Relaxed structures: In10Sn4Bi

In In10Sn4Bi, one In atom in 20 (8-fold site) was replaced by Si or Ag. All runs used one cell of 30 atoms, in which the atoms and the lattice relaxed.

In10Sn4Bi (I4/m), relaxed in r2SCAN:
{"group": "I4/m", "cell": {"a": 10.805, "c": 7.947}, "sites": [["Bi", "2a", 0, 0, 0], ["In", "4d", 0, 0.5, 0.25], ["In", "16i", 0.0952, 0.7994, 0.2699], ["Sn", "8h", 0.1126, 0.3097, 0.5]]}

In10Sn4Bi (I4/m), relaxed in PBEsol:
{"group": "I4/m", "cell": {"a": 10.576, "c": 7.997}, "sites": [["Bi", "2a", 0, 0, 0], ["In", "4d", 0, 0.5, 0.25], ["In", "16i", 0.0918, 0.8012, 0.2787], ["Sn", "8h", 0.1216, 0.3163, 0.5]]}

In10Sn4Bi (I4/m), relaxed in r2SCAN+SOC:
{"group": "I4/m", "cell": {"a": 10.731, "c": 8.024}, "sites": [["Bi", "2a", 0, 0, 0], ["In", "4d", 0, 0.5, 0.25], ["In", "16i", 0.0937, 0.7999, 0.2738], ["Sn", "8h", 0.1162, 0.3123, 0.5]]}

In10Sn4Bi (I4/m), relaxed in HSE06:
{"group": "I4/m", "cell": {"a": 10.899, "c": 7.892}, "sites": [["Bi", "2a", 0, 0, 0], ["In", "4d", 0, 0.5, 0.25], ["In", "16i", 0.0957, 0.7993, 0.2687], ["Sn", "8h", 0.1112, 0.309, 0.5]]}

Si substituting for In (8-fold site) in In10Sn4Bi (I4/m), 1 in 20, relaxed in r2SCAN:
{"group": "P-4", "cell": {"a": 11.866, "c": 6.534}, "sites": [["Bi", "2g", 0, 0.5, 0.223], ["In", "1a", 0, 0, 0], ["In", "1b", 0, 0, 0.5], ["In", "1c", 0.5, 0.5, 0], ["In", "4h", 0.1179, 0.7062, 0.4804], ["In", "4h", 0.1284, 0.7032, 0.991], ["In", "4h", 0.1915, 0.3878, 0.4884], ["In", "4h", 0.2197, 0.3918, 0.9962], ["Si", "1d", 0.5, 0.5, 0.5], ["Sn", "4h", 0.0775, 0.2076, 0.7537], ["Sn", "4h", 0.3143, 0.5799, 0.7056]]}

Si substituting for In (8-fold site) in In10Sn4Bi (I4/m), 1 in 20, relaxed in PBEsol:
{"group": "P-4", "cell": {"a": 11.729, "c": 6.495}, "sites": [["Bi", "2g", 0, 0.5, 0.2117], ["In", "1a", 0, 0, 0], ["In", "1b", 0, 0, 0.5], ["In", "1c", 0.5, 0.5, 0], ["In", "4h", 0.1136, 0.7077, 0.4752], ["In", "4h", 0.1313, 0.7031, 0.9851], ["In", "4h", 0.1871, 0.3892, 0.488], ["In", "4h", 0.2238, 0.3971, 0.9929], ["Si", "1d", 0.5, 0.5, 0.5], ["Sn", "4h", 0.0794, 0.2092, 0.7606], ["Sn", "4h", 0.3134, 0.5842, 0.6966]]}

Si substituting for In (8-fold site) in In10Sn4Bi (I4/m), 1 in 20, relaxed in HSE06:
{"group": "P-4", "cell": {"a": 11.829, "c": 6.633}, "sites": [["Bi", "2g", 0, 0.5, 0.2215], ["In", "1a", 0, 0, 0], ["In", "1b", 0, 0, 0.5], ["In", "1c", 0.5, 0.5, 0], ["In", "4h", 0.1156, 0.7053, 0.4797], ["In", "4h", 0.1269, 0.7029, 0.9866], ["In", "4h", 0.1904, 0.3916, 0.4902], ["In", "4h", 0.2196, 0.3957, 0.9934], ["Si", "1d", 0.5, 0.5, 0.5], ["Sn", "4h", 0.0806, 0.2077, 0.7531], ["Sn", "4h", 0.3168, 0.5837, 0.7039]]}

Ag substituting for In (8-fold site) in In10Sn4Bi (I4/m), 1 in 20, relaxed in r2SCAN:
{"group": "P-4", "cell": {"a": 11.414, "c": 7.12}, "sites": [["Ag", "1d", 0.5, 0.5, 0.5], ["Bi", "2g", 0, 0.5, 0.2515], ["In", "1a", 0, 0, 0], ["In", "1b", 0, 0, 0.5], ["In", "1c", 0.5, 0.5, 0], ["In", "4h", 0.1117, 0.7078, 0.4999], ["In", "4h", 0.1157, 0.7031, 0.9944], ["In", "4h", 0.206, 0.4008, 0.9935], ["In", "4h", 0.2077, 0.4012, 0.5087], ["Sn", "4h", 0.0904, 0.2046, 0.7534], ["Sn", "4h", 0.3126, 0.5958, 0.7412]]}

Ag substituting for In (8-fold site) in In10Sn4Bi (I4/m), 1 in 20, relaxed in PBEsol:
{"group": "P-4", "cell": {"a": 11.3, "c": 7.059}, "sites": [["Ag", "1d", 0.5, 0.5, 0.5], ["Bi", "2g", 0, 0.5, 0.2448], ["In", "1a", 0, 0, 0], ["In", "1b", 0, 0, 0.5], ["In", "1c", 0.5, 0.5, 0], ["In", "4h", 0.1103, 0.707, 0.499], ["In", "4h", 0.117, 0.7021, 0.9898], ["In", "4h", 0.2029, 0.3994, 0.5077], ["In", "4h", 0.2094, 0.4006, 0.993], ["Sn", "4h", 0.0913, 0.2037, 0.7556], ["Sn", "4h", 0.3139, 0.5944, 0.7341]]}

Ag substituting for In (8-fold site) in In10Sn4Bi (I4/m), 1 in 20, relaxed in r2SCAN+SOC:
{"group": "P-4", "cell": {"a": 11.466, "c": 7.062}, "sites": [["Ag", "1d", 0.5, 0.5, 0.5], ["Bi", "2g", 0, 0.5, 0.2518], ["In", "1a", 0, 0, 0], ["In", "1b", 0, 0, 0.5], ["In", "1c", 0.5, 0.5, 0], ["In", "4h", 0.1141, 0.7091, 0.4974], ["In", "4h", 0.1183, 0.7042, 0.9972], ["In", "4h", 0.2064, 0.4011, 0.9935], ["In", "4h", 0.2077, 0.4009, 0.5091], ["Sn", "4h", 0.087, 0.2062, 0.7537], ["Sn", "4h", 0.313, 0.5956, 0.7411]]}

Ag substituting for In (8-fold site) in In10Sn4Bi (I4/m), 1 in 20, relaxed in HSE06:
{"group": "P-4", "cell": {"a": 11.422, "c": 7.172}, "sites": [["Ag", "1d", 0.5, 0.5, 0.5], ["Bi", "2g", 0, 0.5, 0.252], ["In", "1a", 0, 0, 0], ["In", "1b", 0, 0, 0.5], ["In", "1c", 0.5, 0.5, 0], ["In", "4h", 0.1088, 0.7064, 0.5027], ["In", "4h", 0.112, 0.7025, 0.9928], ["In", "4h", 0.2053, 0.4004, 0.9943], ["In", "4h", 0.2085, 0.4015, 0.5077], ["Sn", "4h", 0.0941, 0.2031, 0.7524], ["Sn", "4h", 0.3112, 0.596, 0.7432]]}
